Trigonal Mg5ZnS5Se from first principles

Mg5ZnS5Se was derived from Zn6S5Se (R3; itself made from ZnS by substitution) by replacing 83.3% of the Zn by Mg in an ordered pattern.

We optimised the atoms and lattice with plane-wave HSE06 in VASP, keeping the symmetry. For comparison we relaxed it with r2SCAN (VASP) and the machine-learned potential MACE-MPA-0.

Computing times, on virtual CPUs of a shared AMD EPYC server
Method | k-points | One run
HSE06 (VASP) | 3×3×3 | 4.3 min on 6 CPUs
r2SCAN (VASP) | 5×5×5 | 2.9 min on 4 CPUs
HLE17 (VASP) | 5×5×5 | 11 min on 1 CPU
SOGGA11-X (VASP) | 3×3×3 | 5.1 min on 4 CPUs
MACE-MPA-0 | n/a | under 1 s on 1 CPU
One run is the wall time to compute the 12-atom cell from scratch, at fixed geometry with those k-points, plus any analysis of its bands, orbitals and charges, which differs between methods. Semilocal runs correct the energies, forces and stresses of HSE06 (VASP) for a coarse k-mesh, and a single run's time leaves them out.

The formation energy's elemental references include the S8 molecule. The HSE06 k-mesh is coarse, which can put its gap about 0.05 eV off.

data_Mg5ZnS5Se
_symmetry_space_group_name_H-M 'R3'
_symmetry_Int_Tables_number 146
_cell_length_a 6.975
_cell_length_b 6.975
_cell_length_c 19.402
_cell_angle_alpha 90
_cell_angle_beta 90
_cell_angle_gamma 120
loop_
_atom_site_label
_atom_site_fract_x
_atom_site_fract_y
_atom_site_fract_z
S1 0.3304 0.3439 0.2065
S2 0 0 0.7117
S3 0 0 0.3759
Mg1 0.3201 0.3369 0.333
Mg2 0 0 0.8384
Mg3 0 0 0.1691
Zn1 0 0 0.4986
Se1 0 0 0.0377

Property | HSE06 | r2SCAN | MACE-MPA-0
Band gap (eV) | 4.04 | 3.62 | n/a
Formation energy (eV/atom) | −1.420 | −1.505 | −1.289
Volume per atom (Å³) | 22.71 | 22.60 | 23.29
Bulk modulus (GPa) | n/a | n/a | 54

In HSE06 the gap is direct; the valence edge is mainly S p and Se p; the conduction edge is mainly S s, Mg s and Zn s. SOGGA11-X typically makes a semiconductor's gap 1.6 eV too wide. The hybrid SOGGA11-X in the program VASP disagrees on the band gap, giving 5.98 eV.

At 0 K, MACE-MPA-0 finds no imaginary vibration at the zone centre. Its HSE06 energy of mixing from Zn6S5Se and Mg6S5Se in the R3 structure is +9 meV/atom.